Relaxed structures: RuCoAl2

In RuCoAl2, every Ru atom was replaced by Cu or Ir. Each began in the structure of RuCoAl2, and the atoms and the lattice relaxed within its symmetry.

RuCoAl2 (I4/mmm), relaxed in revPBE (VASP):
{"group": "I4/mmm", "cell": {"a": 4.162, "c": 11.843}, "sites": [["Al", "4c", 0, 0.5, 0], ["Al", "4d", 0, 0.5, 0.25], ["Co", "4e", 0, 0, 0.3755], ["Ru", "4e", 0, 0, 0.1261]]}

RuCoAl2 (I4/mmm), relaxed in MS2 (VASP):
{"group": "I4/mmm", "cell": {"a": 4.107, "c": 11.68}, "sites": [["Al", "4c", 0, 0.5, 0], ["Al", "4d", 0, 0.5, 0.25], ["Co", "4e", 0, 0, 0.3757], ["Ru", "4e", 0, 0, 0.1263]]}

RuCoAl2 (I4/mmm), relaxed in PBE (SIESTA):
{"group": "I4/mmm", "cell": {"a": 4.151, "c": 11.821}, "sites": [["Al", "4c", 0, 0.5, 0], ["Al", "4d", 0, 0.5, 0.25], ["Co", "4e", 0, 0, 0.3753], ["Ru", "4e", 0, 0, 0.126]]}

CuCoAl2 (I4/mmm), relaxed in revPBE (VASP):
{"group": "I4/mmm", "cell": {"a": 4.097, "c": 12.064}, "sites": [["Al", "4c", 0, 0.5, 0], ["Al", "4d", 0, 0.5, 0.25], ["Co", "4e", 0, 0, 0.379], ["Cu", "4e", 0, 0, 0.1316]]}

CuCoAl2 (I4/mmm), relaxed in MS2 (VASP):
{"group": "I4/mmm", "cell": {"a": 4.027, "c": 11.799}, "sites": [["Al", "4c", 0, 0.5, 0], ["Al", "4d", 0, 0.5, 0.25], ["Co", "4e", 0, 0, 0.3788], ["Cu", "4e", 0, 0, 0.1313]]}

CuCoAl2 (I4/mmm), relaxed in PBE (SIESTA):
{"group": "I4/mmm", "cell": {"a": 4.074, "c": 11.972}, "sites": [["Al", "4c", 0, 0.5, 0], ["Al", "4d", 0, 0.5, 0.25], ["Co", "4e", 0, 0, 0.3785], ["Cu", "4e", 0, 0, 0.1308]]}

IrCoAl2 (I4/mmm), relaxed in PBEsol (GPAW):
{"group": "I4/mmm", "cell": {"a": 4.131, "c": 11.736}, "sites": [["Al", "4c", 0, 0.5, 0], ["Al", "4d", 0, 0.5, 0.25], ["Co", "4e", 0, 0, 0.3751], ["Ir", "4e", 0, 0, 0.1259]]}

IrCoAl2 (I4/mmm), relaxed in revPBE (VASP):
{"group": "I4/mmm", "cell": {"a": 4.181, "c": 11.877}, "sites": [["Al", "4c", 0, 0.5, 0], ["Al", "4d", 0, 0.5, 0.25], ["Co", "4e", 0, 0, 0.3753], ["Ir", "4e", 0, 0, 0.126]]}

IrCoAl2 (I4/mmm), relaxed in MS2 (VASP):
{"group": "I4/mmm", "cell": {"a": 4.119, "c": 11.721}, "sites": [["Al", "4c", 0, 0.5, 0], ["Al", "4d", 0, 0.5, 0.25], ["Co", "4e", 0, 0, 0.3752], ["Ir", "4e", 0, 0, 0.1262]]}

IrCoAl2 (I4/mmm), relaxed in PBE (SIESTA):
{"group": "I4/mmm", "cell": {"a": 4.163, "c": 11.836}, "sites": [["Al", "4c", 0, 0.5, 0], ["Al", "4d", 0, 0.5, 0.25], ["Co", "4e", 0, 0, 0.375], ["Ir", "4e", 0, 0, 0.1261]]}
